Relaxed structures: MgCd4Se3Te2

In MgCd4Se3Te2, every Cd atom was replaced by Zn or Hg. Each began in the structure of MgCd4Se3Te2, and the atoms and the lattice relaxed within its symmetry.

MgCd4Se3Te2 (R3m), relaxed in PW91 (SIESTA):
{"group": "R3m", "cell": {"a": 4.482, "c": 54.904}, "sites": [["Cd", "3a", 0, 0, 0.0003], ["Cd", "3a", 0, 0, 0.1972], ["Cd", "3a", 0, 0, 0.3973], ["Cd", "3a", 0, 0, 0.603], ["Mg", "3a", 0, 0, 0.8024], ["Se", "3a", 0, 0, 0.1483], ["Se", "3a", 0, 0, 0.3485], ["Se", "3a", 0, 0, 0.9513], ["Te", "3a", 0, 0, 0.5508], ["Te", "3a", 0, 0, 0.7508]]}

MgZn4Se3Te2 (R3m), relaxed in PBEsol (Quantum ESPRESSO):
{"group": "R3m", "cell": {"a": 4.153, "c": 50.91}, "sites": [["Mg", "3a", 0, 0, 0.198], ["Se", "3a", 0, 0, 0.0486], ["Se", "3a", 0, 0, 0.6531], ["Se", "3a", 0, 0, 0.8478], ["Te", "3a", 0, 0, 0.2528], ["Te", "3a", 0, 0, 0.4477], ["Zn", "3a", 0, 0, 0.0005], ["Zn", "3a", 0, 0, 0.3961], ["Zn", "3a", 0, 0, 0.6054], ["Zn", "3a", 0, 0, 0.8]]}

MgZn4Se3Te2 (R3m), relaxed in PW91 (SIESTA):
{"group": "R3m", "cell": {"a": 4.258, "c": 51.933}, "sites": [["Mg", "3a", 0, 0, 0.8021], ["Se", "3a", 0, 0, 0.1515], ["Se", "3a", 0, 0, 0.347], ["Se", "3a", 0, 0, 0.9514], ["Te", "3a", 0, 0, 0.5521], ["Te", "3a", 0, 0, 0.7476], ["Zn", "3a", 0, 0, 0.1996], ["Zn", "3a", 0, 0, 0.3951], ["Zn", "3a", 0, 0, 0.604], ["Zn", "3a", 0, 0, 0.9997]]}

MgHg4Se3Te2 (R3m), relaxed in PW91 (SIESTA):
{"group": "R3m", "cell": {"a": 4.527, "c": 54.908}, "sites": [["Hg", "3a", 0, 0, 0.3975], ["Hg", "3a", 0, 0, 0.6017], ["Hg", "3a", 0, 0, 0.803], ["Hg", "3a", 0, 0, 0.9993], ["Mg", "3a", 0, 0, 0.1971], ["Se", "3a", 0, 0, 0.049], ["Se", "3a", 0, 0, 0.651], ["Se", "3a", 0, 0, 0.8525], ["Te", "3a", 0, 0, 0.2489], ["Te", "3a", 0, 0, 0.4499]]}

MgZn4Se3Te2 (R3m), held on the lattice of MgCd4Se3Te2, relaxed in PBEsol (Quantum ESPRESSO):
{"group": "R3m", "cell": {"a": 4.408, "c": 53.908}, "sites": [["Mg", "3a", 0, 0, 0.8025], ["Se", "3a", 0, 0, 0.1528], ["Se", "3a", 0, 0, 0.3472], ["Se", "3a", 0, 0, 0.9515], ["Te", "3a", 0, 0, 0.5519], ["Te", "3a", 0, 0, 0.7465], ["Zn", "3a", 0, 0, 0.2004], ["Zn", "3a", 0, 0, 0.3947], ["Zn", "3a", 0, 0, 0.6035], ["Zn", "3a", 0, 0, 0.9991]]}

MgZn4Se3Te2 (R3m), held on the lattice of MgCd4Se3Te2, relaxed in PW91 (SIESTA):
{"group": "R3m", "cell": {"a": 4.482, "c": 54.891}, "sites": [["Mg", "3a", 0, 0, 0.8024], ["Se", "3a", 0, 0, 0.1521], ["Se", "3a", 0, 0, 0.3474], ["Se", "3a", 0, 0, 0.9515], ["Te", "3a", 0, 0, 0.5516], ["Te", "3a", 0, 0, 0.747], ["Zn", "3a", 0, 0, 0.1998], ["Zn", "3a", 0, 0, 0.3951], ["Zn", "3a", 0, 0, 0.6036], ["Zn", "3a", 0, 0, 0.9994]]}
